Monoclinic Al5Sb2P2As from first principles

Al5Sb2P2As was built from Al5P4As (I-4; itself made from AlP by substitution) by replacing 50% of the P by Sb in an ordered pattern.

We optimised the atoms and lattice with plane-wave PBE in VASP, keeping the symmetry. We then ran the hybrid HSE06@PBE (GPAW) and r2SCAN (VASP) on the result. For comparison we relaxed it with the machine-learned potential MACE-MPA-0.

Computing times, on virtual CPUs of a shared server
Method | k-points | One run
PBE (VASP) | 5×5×5 | not given
r2SCAN (VASP) | 5×5×5 | not given
HSE06@PBE (GPAW) | 3×3×3 | 4 min on 2 CPUs
MACE-MPA-0 | n/a | under 1 s on 1 CPU
One run is the wall time to compute the 10-atom cell from scratch, at fixed geometry with those k-points, plus any analysis of its bands, orbitals and charges, which differs between methods.

The HSE06@PBE k-mesh misses a band edge, which was reached by a step of 0.34 eV along the PBE bands. The formation energy's elemental references include orthorhombic P.

The crystal is monoclinic (C2). Its primitive cell in POSCAR format:
Al5Sb2P2As
1.0
-4.6073 4.6122 2.9168
4.6073 -4.6122 2.9168
4.5986 4.6035 -2.9168
Al P Sb As
5 2 2 1
Direct
0.5381 0.6194 0.6869
0.1606 0.4385 0.1182
0.7992 0.2992 0.5
0.3203 0.0424 0.8818
0.9324 0.8512 0.3131
0.106 0.2964 0.4044
0.892 0.7016 0.5956
0.6983 0.0954 0.7926
0.3028 0.9057 0.2074
0.5002 0.5002 0

Property | Method and value
Band gap (eV) | PBE gives 1.28, HSE06@PBE gives 1.89, r2SCAN gives 1.58
Formation energy (eV/atom) | PBE gives −0.383, MACE-MPA-0 gives −0.383
Volume per atom (Å³) | PBE gives 24.75, MACE-MPA-0 gives 24.34
Bulk modulus (GPa) | MACE-MPA-0 gives 73
Harmonic-mean hole mass (m_e) | PBE gives 0.26

In PBE the gap is indirect; the valence edge is mainly Sb p and P p.

At 0 K, MACE-MPA-0 finds no imaginary vibration in a supercell of 80 atoms. Its PBE energy of mixing from Al5P4As and Al5Sb4As in the I-4 structure is +28 meV/atom.